Relaxed structures: GeSi3

In GeSi3, every Ge atom was replaced by C or Sn. Each began in the structure of GeSi3, and the atoms and the lattice relaxed within its symmetry.

CSi3 (P-4m2), relaxed in PBEsol (VASP):
{"group": "P-4m2", "cell": {"a": 3.411, "c": 5.011}, "sites": [["C", "1b", 0.5, 0.5, 0], ["Si", "1d", 0, 0, 0.5], ["Si", "2g", 0, 0.5, 0.8003]]}

SnSi3 (P-4m2), relaxed in PBEsol (VASP):
{"group": "P-4m2", "cell": {"a": 4.024, "c": 5.738}, "sites": [["Si", "1d", 0, 0, 0.5], ["Si", "2g", 0, 0.5, 0.7251], ["Sn", "1b", 0.5, 0.5, 0]]}

SnSi3 (P-4m2), held on the lattice of GeSi3, relaxed in PBEsol (VASP):
{"group": "P-4m2", "cell": {"a": 3.881, "c": 5.483}, "sites": [["Si", "1d", 0, 0, 0.5], ["Si", "2g", 0, 0.5, 0.7232], ["Sn", "1b", 0.5, 0.5, 0]]}
